Relaxed structures: Ti3Mo3Al2

One point defect at a time was put into Ti3Mo3Al2: Ti-on-Al antisite; C interstitial. The perfect cell has 32 atoms. Its lattice was held, and the atoms relaxed.

A neutral Ti-on-Al antisite in Ti3Mo3Al2 (R32), 32-atom cell, relaxed in r2SCAN:
{"group": "R3", "cell": {"a": 14.205, "c": 8.624}, "sites": [["Al", "3a", 0, 0, 0.7521], ["Al", "9b", 0.0001, 0.5, 0.7528], ["Al", "9b", 0.0019, 0.5011, 0.2481], ["Mo", "9b", 0.0403, 0.8341, 0.3338], ["Mo", "9b", 0.0423, 0.3344, 0.3346], ["Mo", "9b", 0.1272, 0.1261, 0.9976], ["Mo", "9b", 0.1665, 0.7079, 0.3353], ["Ti", "3a", 0, 0, 0.2457], ["Ti", "9b", 0.0003, 0.1297, 0.5003], ["Ti", "9b", 0.0008, 0.6314, 0.4988], ["Ti", "9b", 0.0338, 0.2017, 0.8334], ["Ti", "9b", 0.1657, 0.4616, 0.8328]]}

A neutral Ti-on-Al antisite in Ti3Mo3Al2 (R32), 32-atom cell, relaxed in PBEsol:
{"group": "R3", "cell": {"a": 14.108, "c": 8.557}, "sites": [["Al", "3a", 0, 0, 0.7515], ["Al", "9b", 0, 0.4999, 0.7521], ["Al", "9b", 0.0016, 0.501, 0.2485], ["Mo", "9b", 0.0405, 0.834, 0.334], ["Mo", "9b", 0.0423, 0.3344, 0.3345], ["Mo", "9b", 0.1267, 0.1258, 0.9984], ["Mo", "9b", 0.1666, 0.7082, 0.335], ["Ti", "3a", 0, 0, 0.2476], ["Ti", "9b", 0.0002, 0.1293, 0.5002], ["Ti", "9b", 0.0006, 0.6309, 0.4986], ["Ti", "9b", 0.0344, 0.2022, 0.8332], ["Ti", "9b", 0.1662, 0.462, 0.8324]]}

A neutral C interstitial in Ti3Mo3Al2 (R32), 32-atom cell, relaxed in r2SCAN:
33
Lattice="0 0 8.6242 -7.1023 4.1005 -2.8747 0 -8.201 -2.8747" pbc="T T T"
C -4.88 -3.819 -4.269
Ti -6.118 -1.674 -4.269
Al -7.027 -4.124 -3.55
Mo -0.878 -6.653 -2.833
Mo -4.427 -0.5 -2.83
Mo -4.349 -3.571 -2.445
Al -7.049 0.059 -2.103
Ti -1.792 -4.076 -1.381
Ti -6.222 -2.392 -1.357
Ti -2.656 0.531 -1.394
Ti -5.306 2.075 -1.377
Al -3.483 -1.935 -0.595
Mo -1.701 -6.173 0.028
Mo -4.421 -4.614 0.044
Mo -0.849 -1.507 0.042
Mo -5.331 0.055 0.071
Al -3.512 2.017 0.831
Ti -2.572 -3.673 1.439
Ti -5.445 -1.943 1.444
Ti -2.564 -0.431 1.504
Ti -6.16 2.456 1.523
Mo -5.36 -4.155 2.532
Mo -0.907 -5.592 2.89
Mo -0.892 -2.524 2.918
Mo -4.431 0.452 2.934
Al -3.542 -2.112 3.637
Ti -2.669 -4.604 4.339
Ti -1.869 -0.03 4.332
Ti -6.202 1.58 4.343
Al -3.516 2.015 5.006
Al -0.051 -4.102 5.065
Mo -1.795 -2.054 5.795
Al -0.108 0.014 6.431

A neutral C interstitial in Ti3Mo3Al2 (R32), 32-atom cell, relaxed in PBEsol:
33
Lattice="0 0 8.5574 -7.0541 4.0727 -2.8525 0 -8.1454 -2.8525" pbc="T T T"
C -4.848 -3.791 -4.235
Ti -6.075 -1.666 -4.235
Al -6.981 -4.094 -3.518
Mo -0.87 -6.616 -2.818
Mo -4.39 -0.503 -2.8
Mo -4.304 -3.533 -2.422
Al -6.998 0.057 -2.089
Ti -1.776 -4.049 -1.365
Ti -2.638 0.526 -1.383
Ti -5.27 2.07 -1.364
Ti -6.178 -2.385 -1.346
Al -3.457 -1.917 -0.573
Mo -1.689 -6.129 0.03
Mo -4.39 -4.584 0.043
Mo -0.838 -1.495 0.039
Mo -5.297 0.055 0.071
Al -3.484 2.006 0.819
Ti -2.557 -3.646 1.431
Ti -5.401 -1.936 1.432
Ti -2.549 -0.43 1.498
Ti -6.119 2.443 1.508
Mo -5.344 -4.133 2.508
Mo -0.9 -5.552 2.868
Mo -0.888 -2.505 2.896
Mo -4.403 0.45 2.909
Al -3.519 -2.095 3.604
Ti -2.659 -4.568 4.303
Ti -1.854 -0.029 4.293
Ti -6.16 1.565 4.304
Al -0.052 -4.078 5.028
Al -3.496 1.999 4.972
Mo -1.788 -2.043 5.753
Al -0.112 0.014 6.364
